Relaxed structures: YZn

In YZn, every Zn atom was replaced by Mg, Rh or Hg. Each began in the structure of YZn, and the atoms and the lattice relaxed within its symmetry.

YMg (Pm-3m), held on the lattice of YZn, relaxed in PBEsol (Quantum ESPRESSO):
{"group": "Pm-3m", "cell": {"a": 3.518}, "sites": [["Mg", "1b", 0.5, 0.5, 0.5], ["Y", "1a", 0, 0, 0]]}

YMg (Pm-3m), held on the lattice of YZn, relaxed in PBE (our DFT code):
{"group": "Pm-3m", "cell": {"a": 3.58}, "sites": [["Mg", "1b", 0.5, 0.5, 0.5], ["Y", "1a", 0, 0, 0]]}

YMg (Pm-3m), held on the lattice of YZn, relaxed in r2SCAN (VASP):
{"group": "Pm-3m", "cell": {"a": 3.565}, "sites": [["Mg", "1b", 0.5, 0.5, 0.5], ["Y", "1a", 0, 0, 0]]}
